Relaxed structures: Ti4CSb2P

One point defect at a time was put into Ti4CSb2P: C vacancy; O interstitial. The perfect cell has 32 atoms. Its lattice was held, and the atoms relaxed.

Ti4CSb2P (P-3m1), relaxed in PBEsol (VASP):
{"group": "P-3m1", "cell": {"a": 3.357, "c": 13.062}, "sites": [["C", "1a", 0, 0, 0], ["P", "1b", 0, 0, 0.5], ["Sb", "2d", "1/3", "2/3", 0.7596], ["Ti", "2d", "1/3", "2/3", 0.0799], ["Ti", "2d", "1/3", "2/3", 0.3952]]}

A neutral C vacancy in Ti4CSb2P (P-3m1), 32-atom cell, relaxed in r2SCAN (VASP):
{"group": "P-3m1", "cell": {"a": 6.824, "c": 13.033}, "sites": [["C", "3e", 0, 0.5, 0], ["P", "1b", 0, 0, 0.5], ["P", "3f", 0, 0.5, 0.5], ["Sb", "2d", "1/3", "2/3", 0.241], ["Sb", "6i", 0.1653, 0.3307, 0.7598], ["Ti", "2d", "1/3", "2/3", 0.6046], ["Ti", "2d", "1/3", "2/3", 0.9171], ["Ti", "6i", 0.1665, 0.3329, 0.3952], ["Ti", "6i", 0.1773, 0.3545, 0.0833]]}

A neutral C vacancy in Ti4CSb2P (P-3m1), 32-atom cell, relaxed in PBEsol (VASP):
{"group": "P-3m1", "cell": {"a": 6.715, "c": 13.062}, "sites": [["C", "3e", 0, 0.5, 0], ["P", "1b", 0, 0, 0.5], ["P", "3f", 0, 0.5, 0.5], ["Sb", "2d", "1/3", "2/3", 0.2405], ["Sb", "6i", 0.1656, 0.3312, 0.7604], ["Ti", "2d", "1/3", "2/3", 0.604], ["Ti", "2d", "1/3", "2/3", 0.9184], ["Ti", "6i", 0.1665, 0.333, 0.3953], ["Ti", "6i", 0.1763, 0.3526, 0.0822]]}

A neutral O interstitial in Ti4CSb2P (P-3m1), 32-atom cell, relaxed in r2SCAN (VASP):
{"group": "P3m1", "cell": {"a": 6.824, "c": 13.033}, "sites": [["C", "1b", "1/3", "2/3", 0.9852], ["C", "3d", 0.3405, 0.1702, 0.9952], ["O", "1b", "1/3", "2/3", 0.0958], ["P", "1b", "1/3", "2/3", 0.4975], ["P", "3d", 0.3376, 0.1688, 0.4993], ["Sb", "1a", 0, 0, 0.7546], ["Sb", "1c", "2/3", "1/3", 0.2395], ["Sb", "3d", 0.0032, 0.5016, 0.7557], ["Sb", "3d", 0.1559, 0.3118, 0.2429], ["Ti", "1a", 0, 0, 0.0755], ["Ti", "1a", 0, 0, 0.4019], ["Ti", "1c", "2/3", "1/3", 0.6046], ["Ti", "1c", "2/3", "1/3", 0.9097], ["Ti", "3d", 0.0013, 0.5006, 0.3921], ["Ti", "3d", 0.1611, 0.3222, 0.913], ["Ti", "3d", 0.1673, 0.3345, 0.6029], ["Ti", "3d", 0.5066, 0.0132, 0.0774]]}

A neutral O interstitial in Ti4CSb2P (P-3m1), 32-atom cell, relaxed in PBEsol (VASP):
{"group": "P3m1", "cell": {"a": 6.715, "c": 13.062}, "sites": [["C", "1b", "1/3", "2/3", 0.9877], ["C", "3d", 0.339, 0.1695, 0.9946], ["O", "1b", "1/3", "2/3", 0.0983], ["P", "1b", "1/3", "2/3", 0.4977], ["P", "3d", 0.3381, 0.1691, 0.4993], ["Sb", "1a", 0, 0, 0.755], ["Sb", "1c", "2/3", "1/3", 0.2392], ["Sb", "3d", 0.0033, 0.5016, 0.7562], ["Sb", "3d", 0.1559, 0.3118, 0.2419], ["Ti", "1a", 0, 0, 0.0743], ["Ti", "1a", 0, 0, 0.4023], ["Ti", "1c", "2/3", "1/3", 0.6045], ["Ti", "1c", "2/3", "1/3", 0.9101], ["Ti", "3d", 0.0012, 0.5006, 0.3924], ["Ti", "3d", 0.1618, 0.3236, 0.9141], ["Ti", "3d", 0.167, 0.3341, 0.6027], ["Ti", "3d", 0.5073, 0.0146, 0.0757]]}
